Computed properties of Sn5PbSe8 (C2/m)

This crystal was built from Sn3Se4 (R-3m) by replacing 16.7% of the Sn by Pb in an ordered pattern.

The geometry is from rVV10 (420 eV cutoff) under symmetry constraints. Values from r2SCAN+rVV10 follow a separate relaxation.

Computing times, on virtual CPUs of a shared AMD EPYC server
Method | k-points | One run
rVV10 | 11×7×11 | 1.9 min on 6 CPUs
r2SCAN+rVV10 | 11×7×11 | 64 s on 8 CPUs
HSE06 | 6×4×6 | 63 s on 16 CPUs
One run is the wall time to compute the 14-atom cell from scratch, at fixed geometry with those k-points, plus any analysis of its bands, orbitals and charges, which differs between methods.

The density of states is a broadened average over interpolated bands, and can be 20% or more from the value at the Fermi level itself. The k-mesh alone changes the proportions of a cell here by 2.4%, so axial ratios and single lattice constants are uncertain by about that much. The geometry comes from the rVV10 functional, which tends to make lattice constants too large, by up to about 3%.

data_Sn5PbSe8
_symmetry_space_group_name_H-M 'C2/m'
_symmetry_Int_Tables_number 12
_cell_length_a 26.37
_cell_length_b 4.147
_cell_length_c 7.245
_cell_angle_alpha 90
_cell_angle_beta 96.29
_cell_angle_gamma 90
loop_
_atom_site_label
_atom_site_fract_x
_atom_site_fract_y
_atom_site_fract_z
Se1 0.1997 0 0.0766
Se2 0.2992 0 0.4171
Se3 0.0678 0 0.6865
Se4 0.57 0 0.203
Pb1 0 0 0
Sn1 0 0.5 0.5
Sn2 0.3577 0 0.1111
Sn3 0.1441 0 0.3903

Property | Method and value
Formation energy (eV/atom) | rVV10 gives −0.393, r2SCAN+rVV10 gives −0.435
Volume per atom (Å³) | rVV10 gives 28.13, r2SCAN+rVV10 gives 26.61
Density of states within 0.4 eV of E_F (states/eV per atom) | rVV10 gives 0.51, r2SCAN+rVV10 gives 0.44

It has no band gap in rVV10, and the states at the Fermi level are mainly Se p and Sn s.